Relaxed structures: Cd4HgO5

In Cd4HgO5, every Cd atom was replaced by Ca, Cu or Zn. Each began in the structure of Cd4HgO5, and the atoms and the lattice relaxed within its symmetry.

Cd4HgO5 (I4/m), relaxed in r2SCAN (our DFT code):
{"group": "I4/m", "cell": {"a": 7.516, "c": 4.709}, "sites": [["Cd", "8h", 0.1031, 0.6988, 0.5], ["Hg", "2a", 0, 0, 0], ["O", "2b", 0, 0, 0.5], ["O", "8h", 0.1061, 0.6912, 0]]}

Cd4HgO5 (I4/m), relaxed in PBEsol (our DFT code):
{"group": "I4/m", "cell": {"a": 7.488, "c": 4.693}, "sites": [["Cd", "8h", 0.1031, 0.6989, 0.5], ["Hg", "2a", 0, 0, 0], ["O", "2b", 0, 0, 0.5], ["O", "8h", 0.1059, 0.6916, 0]]}

Cd4HgO5 (I4/m), relaxed in HSE06 (our DFT code):
{"group": "I4/m", "cell": {"a": 7.511, "c": 4.707}, "sites": [["Cd", "8h", 0.1025, 0.6989, 0.5], ["Hg", "2a", 0, 0, 0], ["O", "2b", 0, 0, 0.5], ["O", "8h", 0.1057, 0.6925, 0]]}

Cd4HgO5 (I4/m), relaxed in LDA (SIESTA):
{"group": "I4/m", "cell": {"a": 7.406, "c": 4.663}, "sites": [["Cd", "8h", 0.1027, 0.6992, 0.5], ["Hg", "2a", 0, 0, 0], ["O", "2b", 0, 0, 0.5], ["O", "8h", 0.1049, 0.6926, 0]]}

Ca4HgO5 (I4/m), relaxed in PBEsol (our DFT code):
{"group": "I4/m", "cell": {"a": 7.565, "c": 4.764}, "sites": [["Ca", "8h", 0.1038, 0.7004, 0.5], ["Hg", "2a", 0, 0, 0], ["O", "2b", 0, 0, 0.5], ["O", "8h", 0.1054, 0.6886, 0]]}

Ca4HgO5 (I4/m), relaxed in HSE06 (our DFT code):
{"group": "I4/m", "cell": {"a": 7.603, "c": 4.793}, "sites": [["Ca", "8h", 0.1033, 0.7005, 0.5], ["Hg", "2a", 0, 0, 0], ["O", "2b", 0, 0, 0.5], ["O", "8h", 0.1042, 0.6913, 0]]}

Cu4HgO5 (I4/m), unstable to distortion according to a learned potential, relaxed in PBEsol (our DFT code) (doubtful: two programs disagree under PBEsol):
{"group": "I4/m", "cell": {"a": 7.096, "c": 4.104}, "sites": [["Cu", "8h", 0.1062, 0.7009, 0.5], ["Hg", "2a", 0, 0, 0], ["O", "2b", 0, 0, 0.5], ["O", "8h", 0.1432, 0.6654, 0]]}

Cu4HgO5 (I4/m), unstable to distortion according to a learned potential, relaxed in HSE06 (our DFT code):
{"group": "I4/m", "cell": {"a": 7.352, "c": 3.949}, "sites": [["Cu", "8h", 0.111, 0.6986, 0.5], ["Hg", "2a", 0, 0, 0], ["O", "2b", 0, 0, 0.5], ["O", "8h", 0.1476, 0.6621, 0]]}

Zn4HgO5 (I4/m), unstable to distortion according to a learned potential, relaxed in r2SCAN (our DFT code):
{"group": "I4/m", "cell": {"a": 7.047, "c": 4.316}, "sites": [["Hg", "2a", 0, 0, 0], ["O", "2b", 0, 0, 0.5], ["O", "8h", 0.1251, 0.6726, 0], ["Zn", "8h", 0.1078, 0.6939, 0.5]]}

Zn4HgO5 (I4/m), unstable to distortion according to a learned potential, relaxed in PBEsol (our DFT code):
{"group": "I4/m", "cell": {"a": 7.024, "c": 4.321}, "sites": [["Hg", "2a", 0, 0, 0], ["O", "2b", 0, 0, 0.5], ["O", "8h", 0.1249, 0.6726, 0], ["Zn", "8h", 0.1084, 0.6941, 0.5]]}

Zn4HgO5 (I4/m), unstable to distortion according to a learned potential, relaxed in HSE06 (our DFT code):
{"group": "I4/m", "cell": {"a": 7.065, "c": 4.304}, "sites": [["Hg", "2a", 0, 0, 0], ["O", "2b", 0, 0, 0.5], ["O", "8h", 0.1241, 0.6742, 0], ["Zn", "8h", 0.1069, 0.6939, 0.5]]}

Zn4HgO5 (I4/m), unstable to distortion according to a learned potential, relaxed in LDA (SIESTA):
{"group": "I4/m", "cell": {"a": 6.881, "c": 4.322}, "sites": [["Hg", "2a", 0, 0, 0], ["O", "2b", 0, 0, 0.5], ["O", "8h", 0.122, 0.6739, 0], ["Zn", "8h", 0.1082, 0.6946, 0.5]]}

Ca4HgO5 (I4/m), held on the lattice of Cd4HgO5, relaxed in r2SCAN (our DFT code):
{"group": "I4/m", "cell": {"a": 7.516, "c": 4.709}, "sites": [["Ca", "8h", 0.1038, 0.7003, 0.5], ["Hg", "2a", 0, 0, 0], ["O", "2b", 0, 0, 0.5], ["O", "8h", 0.1049, 0.6891, 0]]}

Ca4HgO5 (I4/m), held on the lattice of Cd4HgO5, relaxed in PBEsol (our DFT code):
{"group": "I4/m", "cell": {"a": 7.488, "c": 4.693}, "sites": [["Ca", "8h", 0.1039, 0.7004, 0.5], ["Hg", "2a", 0, 0, 0], ["O", "2b", 0, 0, 0.5], ["O", "8h", 0.1053, 0.6884, 0]]}

Ca4HgO5 (I4/m), held on the lattice of Cd4HgO5, relaxed in HSE06 (our DFT code):
{"group": "I4/m", "cell": {"a": 7.511, "c": 4.707}, "sites": [["Ca", "8h", 0.1034, 0.7004, 0.5], ["Hg", "2a", 0, 0, 0], ["O", "2b", 0, 0, 0.5], ["O", "8h", 0.1042, 0.6908, 0]]}
